KNiCl3 (Pm-3m)

KNiCl3 was built from KHgF3 (Pm-3m) by replacing F by Cl, then replacing Hg by Ni.

Structure relaxed by r2SCAN in our DFT code. Relaxed separately: the hybrid HSE06 (our DFT code), PBEsol (our DFT code) and the machine-learned potential SevenNet-l3i5.

Computing times, on virtual CPUs of a shared Intel Xeon server
Method | k-points | One run
r2SCAN (our DFT code) | 8×8×8 | 32 s on 1 CPU
r2SCAN (GPAW) | 8×8×8 | not given
PBEsol (our DFT code) | 8×8×8 | 23 s on 1 CPU
LAK (VASP) | 8×8×8 | not given
SCAN+rVV10 (VASP) | 8×8×8 | not given
HSE03 (VASP) | 4×4×4 | not given
HSE06 (our DFT code) | 8×8×8 | 35 s on 6 CPUs
SevenNet-l3i5 | n/a | under 1 s on 1 CPU
PBEsol+DMFT (w2dynamics) | 12×12×12 | not given
One run is the wall time to compute the 5-atom cell from scratch, at fixed geometry with those k-points, plus any analysis of its bands, orbitals and charges, which differs between methods. DMFT's k-points and times are for primitive cells, which can have fewer atoms, and one run covers its bands and all the iterations of its loop.

The properties listed below are for a state without spin. A further run found that under PBEsol a magnetic state lies lower, so the missing moment comes from the set-up and isn't that functional's prediction. Bulk KNiCl3 was computed without spin, since parallel spins gain little or nothing in it. At its relaxed geometry under PBEsol, an antiparallel start keeps its moments and ends about 130 meV per magnetic atom lower, so the moment, gap and stability given are not the ground state's. HSE06 tends to make a metal's bands too wide and its moments too large, so a GGA is often nearer to measurement. The density of states is a broadened average over interpolated bands, and can be 20% or more from the value at the Fermi level itself.

The crystal is cubic (Pm-3m). Its primitive cell in extended XYZ format, in Å:
5
Lattice="4.7216 0 0 0 4.7216 0 0 0 4.7216" pbc="T T T"
Cl 0 2.361 2.361
Cl 2.361 0 2.361
Cl 2.361 2.361 0
K 0 0 0
Ni 2.361 2.361 2.361

At 0 K, PBEsol finds no imaginary vibration at the zone centre.

Property | r2SCAN | HSE06 | PBEsol | SevenNet-l3i5
Formation energy (eV/atom) | −1.349 | −1.168 | −1.169 | −1.075
Volume per atom (Å³) | 21.05 | 21.16 | 20.29 | 23.46
Bulk modulus (GPa) | 51 | 48 | 53 | 38
Density of states at E_F (states/eV per atom) | 0.33 | 0.26 | 0.30 | n/a
Shear modulus (GPa) | 28 | n/a | 27 | 23
Debye temperature from elasticity (K) | 353 | n/a | 348 | 323
Highest phonon at Γ (cm⁻¹) | n/a | 254 | 271 | 185

It has no band gap in r2SCAN, and the states at the Fermi level are mainly Ni d. It has none in HSE06 either. Dynamical mean-field theory (PBEsol+DMFT in w2dynamics; U = 8.9 eV and J = 0.93 eV on Ni d; a static U of 4 eV on Cl p) describes the paramagnet at 600 K. Such results depend on U and J, and a gap is typically 0.6 eV off. The paramagnet is an insulator, whose states are 87% Ni d just below the gap and 88% just above. It has a gap of about 3.9 eV and unscreened d moments of up to 1.9 μB.